Computed properties of Li4Zn4P3N (P-43m)

This crystal was derived from LiZnP (F-43m) by replacing 25% of the P by N in an ordered pattern.

PBEsol: plane-wave DFT (VASP), gave the structure
PET-OMAD-S: machine-learned potential, relaxed for itself

Computing times, on virtual CPUs of a shared Intel Xeon server
Method | k-points | One run
PBEsol (VASP) | 5×5×5 | 60 s on 1 CPU
PET-OMAD-S | n/a | under 1 s on 1 CPU
One run is the wall time to compute the 12-atom cell from scratch, at fixed geometry with those k-points, plus any analysis of its bands, orbitals and charges, which differs between methods.

A machine-learned potential finds that this structure, once disturbed, distorts and gains at least 26 meV per atom. The formation energy's elemental references include orthorhombic P.

The crystal is cubic (P-43m). Its primitive cell in POSCAR format:
Li4Zn4P3N
1.0
0 -5.5103 0
-5.5103 0 0
0 0 -5.5103
Li N P Zn
4 1 3 4
Direct
0.7846 0.7846 0.7846
0.7846 0.2154 0.2154
0.2154 0.7846 0.2154
0.2154 0.2154 0.7846
0 0 0
0 0.5 0.5
0.5 0 0.5
0.5 0.5 0
0.2522 0.2522 0.2522
0.2522 0.7478 0.7478
0.7478 0.2522 0.7478
0.7478 0.7478 0.2522

Property | Method and value
Band gap (eV) | PBEsol gives 0.27
Formation energy (eV/atom) | PBEsol gives −0.437, PET-OMAD-S gives −0.441
Volume per atom (Å³) | PBEsol gives 13.94, PET-OMAD-S gives 13.89

The PBEsol gap is so narrow that the bands may be crossed or inverted.

At 0 K, PBEsol finds it unstable, with imaginary vibration at the zone centre (down to 46i cm⁻¹).